CoAu2Ga2 (P3m1)

This crystal was derived from CoAu2In2 (P3m1; itself made from Au3In2 by substitution) by replacing In by Ga.

Our DFT code relaxed the cell in PBEsol, with our DFT code's soft PAW datasets, plane waves to 420 eV, Gaussian smearing of 0.1 eV. That geometry also served for r2SCAN+SOC (VASP). A copy was also relaxed with the hybrid HSEsol (our DFT code) and the machine-learned potential PET-OMat-S.

Computing times, on virtual CPUs of a shared AMD EPYC server
Method | k-points | One run
PBEsol (our DFT code) | 10×10×7 | 91 s on 1 CPU
r2SCAN+SOC (VASP) | 10×10×7 | not given
r2SCAN (our DFT code) | 10×10×7 | 1.8 min on 1 CPU
OFR2 (VASP) | 10×10×7 | not given
HSEsol (our DFT code) | 8×8×6 | 88 s on 8 CPUs
PET-OMat-S | n/a | under 1 s on 1 CPU
PBEsol+DMFT (w2dynamics) | 12×12×10 | not given
One run is the wall time to compute the 5-atom cell from scratch, at fixed geometry with those k-points, plus any analysis of its bands, orbitals and charges, which differs between methods. DMFT's k-points and times are for primitive cells, which can have fewer atoms, and one run covers its bands and all the iterations of its loop.

HSEsol tends to make a metal's bands too wide and its moments too large, so a GGA is often nearer to measurement. HSEsol is HSE06's screened hybrid on PBEsol in place of PBE. The density of states is a broadened average over interpolated bands, and can be 20% or more from the value at the Fermi level itself. Bulk CoAu2Ga2 was computed with parallel spins. At its relaxed geometry under PBEsol, one antiparallel start ends within 15 meV per magnetic atom, so the true order is left open.

Property | Method and value
Formation energy (eV/atom) | PBEsol gives −0.068, PET-OMat-S gives −0.068
Spin moment per atom (μB) | PBEsol gives 0.14, HSEsol gives 0.38, r2SCAN+SOC gives 0.31
Volume per atom (Å³) | PBEsol gives 16.22, PET-OMat-S gives 17.14
Bulk modulus (GPa) | PBEsol gives 133, PET-OMat-S gives 104
Density of states at E_F (states/eV per atom) | PBEsol gives 0.69, HSEsol gives 0.26, r2SCAN+SOC gives 0.47
Shear modulus (GPa) | PBEsol gives 26, PET-OMat-S gives 24
Debye temperature from elasticity (K) | PBEsol gives 196, PET-OMat-S gives 187
Highest phonon at Γ (cm⁻¹) | PBEsol gives 239, PET-OMat-S gives 218

It has no band gap in PBEsol. It has none in HSEsol either. Dynamical mean-field theory (PBEsol+DMFT in w2dynamics; U = 7.3 eV and J = 0.88 eV on Co d) describes the paramagnet at 600 K. Such results depend on U and J. The paramagnet is a Fermi liquid. It has a mass enhancement of 1.5 and no large unscreened d moment.

At 0 K, PBEsol finds no imaginary vibration at the zone centre.

The crystal is trigonal (P3m1). Its primitive cell in POSCAR format:
CoAu2Ga2
1.0
4.29 0 0
-2.145 3.7152 0
0 0 5.0891
Co Ga Au
1 2 2
Direct
0.3333 0.6667 0.1526
0.6667 0.3333 0.3222
0.3333 0.6667 0.6293
0.6667 0.3333 0.8125
0 0 0.0835